Relaxed structures: TaAu5

In TaAu5, every Au atom was replaced by Cu, Zn or Rh. Each began in the structure of TaAu5, and the atoms and the lattice relaxed within its symmetry.

TaAu5 (P-62m), relaxed in N12 (VASP):
{"group": "P-62m", "cell": {"a": 4.949, "c": 4.843}, "sites": [["Au", "2c", "1/3", "2/3", 0], ["Au", "3g", 0, 0.3215, 0.5], ["Ta", "1a", 0, 0, 0]]}

TaAu5 (P-62m), relaxed in r2SCAN+SOC (our DFT code):
{"group": "P-62m", "cell": {"a": 4.947, "c": 4.866}, "sites": [["Au", "2c", "1/3", "2/3", 0], ["Au", "3g", 0, 0.3201, 0.5], ["Ta", "1a", 0, 0, 0]]}

TaAu5 (P-62m), relaxed in HSE06 (our DFT code):
{"group": "P-62m", "cell": {"a": 4.956, "c": 4.872}, "sites": [["Au", "2c", "1/3", "2/3", 0], ["Au", "3g", 0, 0.3206, 0.5], ["Ta", "1a", 0, 0, 0]]}

TaCu5 (P-62m), relaxed in N12 (VASP):
{"group": "P-62m", "cell": {"a": 4.491, "c": 4.358}, "sites": [["Cu", "2c", "1/3", "2/3", 0], ["Cu", "3g", 0, 0.3392, 0.5], ["Ta", "1a", 0, 0, 0]]}

TaCu5 (P-62m), relaxed in r2SCAN+SOC (our DFT code):
{"group": "P-62m", "cell": {"a": 4.484, "c": 4.338}, "sites": [["Cu", "2c", "1/3", "2/3", 0], ["Cu", "3g", 0, 0.3409, 0.5], ["Ta", "1a", 0, 0, 0]]}

TaCu5 (P-62m), relaxed in HSE06 (our DFT code):
{"group": "P-62m", "cell": {"a": 4.509, "c": 4.407}, "sites": [["Cu", "2c", "1/3", "2/3", 0], ["Cu", "3g", 0, 0.338, 0.5], ["Ta", "1a", 0, 0, 0]]}

TaZn5 (P-62m), unstable to distortion according to a learned potential, relaxed in PBEsol (our DFT code):
{"group": "P-62m", "cell": {"a": 4.978, "c": 4.032}, "sites": [["Ta", "1a", 0, 0, 0], ["Zn", "2c", "1/3", "2/3", 0], ["Zn", "3g", 0, 0.3912, 0.5]]}

TaZn5 (P-62m), unstable to distortion according to a learned potential, relaxed in N12 (VASP):
{"group": "P-62m", "cell": {"a": 5.01, "c": 4.06}, "sites": [["Ta", "1a", 0, 0, 0], ["Zn", "2c", "1/3", "2/3", 0], ["Zn", "3g", 0, 0.3867, 0.5]]}

TaZn5 (P-62m), unstable to distortion according to a learned potential, relaxed in r2SCAN+SOC (our DFT code):
{"group": "P-62m", "cell": {"a": 5.005, "c": 4.037}, "sites": [["Ta", "1a", 0, 0, 0], ["Zn", "2c", "1/3", "2/3", 0], ["Zn", "3g", 0, 0.3993, 0.5]]}

TaZn5 (P-62m), unstable to distortion according to a learned potential, relaxed in HSE06 (our DFT code):
{"group": "P-62m", "cell": {"a": 5.057, "c": 4.089}, "sites": [["Ta", "1a", 0, 0, 0], ["Zn", "2c", "1/3", "2/3", 0], ["Zn", "3g", 0, 0.3914, 0.5]]}

TaRh5 (P-62m), relaxed in PBEsol (our DFT code):
{"group": "P-62m", "cell": {"a": 4.737, "c": 4.34}, "sites": [["Rh", "2c", "1/3", "2/3", 0], ["Rh", "3g", 0, 0.3424, 0.5], ["Ta", "1a", 0, 0, 0]]}

TaRh5 (P-62m), relaxed in N12 (VASP):
{"group": "P-62m", "cell": {"a": 4.753, "c": 4.35}, "sites": [["Rh", "2c", "1/3", "2/3", 0], ["Rh", "3g", 0, 0.3415, 0.5], ["Ta", "1a", 0, 0, 0]]}

TaRh5 (P-62m), relaxed in r2SCAN+SOC (our DFT code):
{"group": "P-62m", "cell": {"a": 4.76, "c": 4.359}, "sites": [["Rh", "2c", "1/3", "2/3", 0], ["Rh", "3g", 0, 0.3422, 0.5], ["Ta", "1a", 0, 0, 0]]}

TaRh5 (P-62m), relaxed in HSE06 (our DFT code):
{"group": "P-62m", "cell": {"a": 4.736, "c": 4.342}, "sites": [["Rh", "2c", "1/3", "2/3", 0], ["Rh", "3g", 0, 0.3427, 0.5], ["Ta", "1a", 0, 0, 0]]}

TaZn5 (P-62m), held on the lattice of TaAu5, relaxed in r2SCAN (our DFT code):
{"group": "P-62m", "cell": {"a": 4.961, "c": 4.877}, "sites": [["Ta", "1a", 0, 0, 0], ["Zn", "2c", "1/3", "2/3", 0], ["Zn", "3g", 0, 0.3258, 0.5]]}

TaZn5 (P-62m), held on the lattice of TaAu5, relaxed in PBEsol (our DFT code):
{"group": "P-62m", "cell": {"a": 4.929, "c": 4.824}, "sites": [["Ta", "1a", 0, 0, 0], ["Zn", "2c", "1/3", "2/3", 0], ["Zn", "3g", 0, 0.3291, 0.5]]}

TaZn5 (P-62m), held on the lattice of TaAu5, relaxed in N12 (VASP):
{"group": "P-62m", "cell": {"a": 4.949, "c": 4.843}, "sites": [["Ta", "1a", 0, 0, 0], ["Zn", "2c", "1/3", "2/3", 0], ["Zn", "3g", 0, 0.3242, 0.5]]}

TaZn5 (P-62m), held on the lattice of TaAu5, relaxed in r2SCAN+SOC (our DFT code):
{"group": "P-62m", "cell": {"a": 4.947, "c": 4.866}, "sites": [["Ta", "1a", 0, 0, 0], ["Zn", "2c", "1/3", "2/3", 0], ["Zn", "3g", 0, 0.3286, 0.5]]}

TaZn5 (P-62m), held on the lattice of TaAu5, relaxed in HSE06 (our DFT code):
{"group": "P-62m", "cell": {"a": 4.956, "c": 4.872}, "sites": [["Ta", "1a", 0, 0, 0], ["Zn", "2c", "1/3", "2/3", 0], ["Zn", "3g", 0, 0.3246, 0.5]]}
